Monoclinic Ge3CoAs3 from first principles

The starting structure is that of CoSi3P3 (P21), with Si replaced by Ge, and P replaced by As.

Method
VASP relaxed the atoms and the lattice in PBE, with PBE PAW potentials (Co, Ge_d, As), a 520 eV cutoff, Gaussian smearing of 0.1 eV and 4×4×2 k-points along the computed cell's own vectors. The spins are collinear and spin–orbit coupling is left out, so no moment has an orbital part. An atom's moment is the part within a sphere round it, so the atoms' moments needn't add up to the cell's.

Computing times, on virtual CPUs of a shared Intel Xeon server
Method | k-points | Work | Runs | Total CPU time
PBE (VASP) | 4×4×2 | 1 cell of 28 atoms, relaxed | 4 | 7.4 h
A total includes any relaxation, mostly from another method's geometry, and further runs for band edges, spin states, other properties or references, whose cells and meshes can differ.

The PBE formation energy is against the pure elements, each relaxed by the same method, and has no fitted corrections. In a test on known compounds, such values lay typically 0.05 eV per atom from measured enthalpies, and over 0.18 in one case of ten. It doesn't show whether the crystal is stable against other compounds.

Structure
The crystal is monoclinic, P21 (No. 4), with a = 6.361 Å, b = 6.114 Å, c = 13.705 Å, β = 90.1°. These and the sites are of the conventional cell, and the computed one has 28 atoms.

Element | Site | Position | Spin moment in PBE (μB)
Co | 2a | 0.0100, 0.4671, 0.8824 | 0.00
Co | 2a | 0.5183, 0.0341, 0.6126 | 0.00
Ge | 2a | 0.8175, 0.4748, 0.3200 | 0.00
Ge | 2a | 0.3673, 0.4357, 0.2295 | 0.00
Ge | 2a | 0.9323, 0.3233, 0.0427 | 0.00
Ge | 2a | 0.4779, 0.3938, 0.6717 | 0.00
Ge | 2a | 0.0646, 0.0077, 0.4229 | 0.00
Ge | 2a | 0.6409, 0.9140, 0.0717 | 0.00
As | 2a | 0.0226, 0.6003, 0.1727 | 0.00
As | 2a | 0.5660, 0.5079, 0.0760 | 0.00
As | 2a | 0.1289, 0.6040, 0.4269 | 0.00
As | 2a | 0.3336, 0.0380, 0.1786 | 0.00
As | 2a | 0.8623, 0.0750, 0.2720 | 0.00
As | 2a | 0.4239, 0.1712, 0.4537 | 0.00

Results
Net spin moment of the 28-atom cell: PBE gives 0.00 μB
Formation energy: PBE gives −0.122 eV/atom
Volume: PBE gives 19.04 Å³ per atom

In PBE the state given has no atom with a moment of 0.1 μB or more, and a gap at the computed k-points. Its spins started with sizes of 2.5 μB on Co. The crystal was first relaxed from a start with parallel spins, and two other patterns of signs were then tried at that geometry. Both ended with much the same moments as the first. An order that wasn't tried may lie lower. The relaxation kept the symmetry of the atoms and their starting spins. Any distortions of under 0.02 Å were then averaged out.